Relaxed structures: V2O3

Films of V2O3 were cut with (001) or (100) faces. Each has the bulk's composition, and bare surfaces. The in-plane lattice was held at the bulk's, and all atoms relaxed.

The (001) surface of V2O3 (C2/m), 12.9 Å film, spin-polarized, relaxed in r2SCAN:
20
Lattice="2.7401 0 0 -1.3701 5.4329 0 0 0 23.9714" pbc="T T F"
O 1.37 4.872 6.474
O 1.37 2.067 6.741
V 0 3.389 6.696
V 1.37 0.408 7.634
O 0 3.902 8.545
O 0 0.73 8.975
V 1.37 4.252 9.853
O 1.37 2.573 10.646
V 0 1.288 11.011
O 0 5.193 11.04
O 0 1.864 12.932
V 1.37 0.337 12.961
O 1.37 4.484 13.325
V 1.37 2.806 14.119
O 1.37 0.894 14.996
O 0 3.155 15.427
V 0 1.216 16.338
O 1.37 4.991 17.23
V 0 3.668 17.276
O 1.37 2.185 17.497

The (001) surface of V2O3 (C2/m), 12.9 Å film, spin-polarized, relaxed in PBEsol (doubtful):
20
Lattice="2.6923 0 0 -1.3462 5.2627 0 0 0 23.9714" pbc="T T F"
O 1.346 4.504 6.498
O 1.346 1.765 6.663
V 0 3.089 6.754
V 1.346 0.165 7.755
O 0 3.554 8.532
O 0 0.862 9.018
V 1.346 4.271 9.713
O 1.346 2.669 10.704
V 0 1.364 11.003
O 0 5.11 11.009
V 1.346 0.21 12.968
O 0 1.726 12.963
O 1.346 4.168 13.268
V 1.346 2.566 14.258
O 1.346 0.711 14.953
O 0 3.282 15.439
V 0 1.409 16.217
V 0 3.747 17.217
O 1.346 5.071 17.308
O 1.346 2.332 17.474

The (100) surface of V2O3 (C2/m), 9.9 Å film, relaxed in r2SCAN:
20
Lattice="2.7401 0 0 0 6.8119 0 0 0 22.4423" pbc="T T F"
O 1.37 2.077 6.602
O 0 6.626 7.51
V 0 1.885 7.71
V 1.37 5.377 8.04
O 0 3.836 8.225
O 1.37 1.336 9.192
V 0 6.587 9.537
V 1.37 3.252 9.698
O 1.37 5.247 9.942
O 0 3.083 10.98
O 0 0.237 11.463
O 1.37 4.885 12.5
V 1.37 0.068 12.744
V 0 3.545 12.905
O 1.37 1.984 13.25
O 0 6.296 14.217
V 1.37 4.755 14.402
V 0 1.435 14.732
O 0 3.506 14.933
O 1.37 1.243 15.84

The (100) surface of V2O3 (C2/m), 9.9 Å film, relaxed in PBEsol:
20
Lattice="2.6923 0 0 0 6.8552 0 0 0 22.4423" pbc="T T F"
O 1.346 2.068 6.626
O 0 6.694 7.55
V 0 1.93 7.778
V 1.346 5.428 8.05
O 0 3.892 8.191
O 1.346 1.342 9.241
V 0 6.649 9.575
V 1.346 3.284 9.667
O 1.346 5.279 9.942
O 0 3.111 10.972
O 0 0.229 11.471
O 1.346 4.917 12.501
V 1.346 0.057 12.775
V 0 3.548 12.867
O 1.346 1.999 13.202
O 0 6.304 14.252
V 1.346 4.768 14.392
V 0 1.411 14.665
O 0 3.502 14.892
O 1.346 1.273 15.816
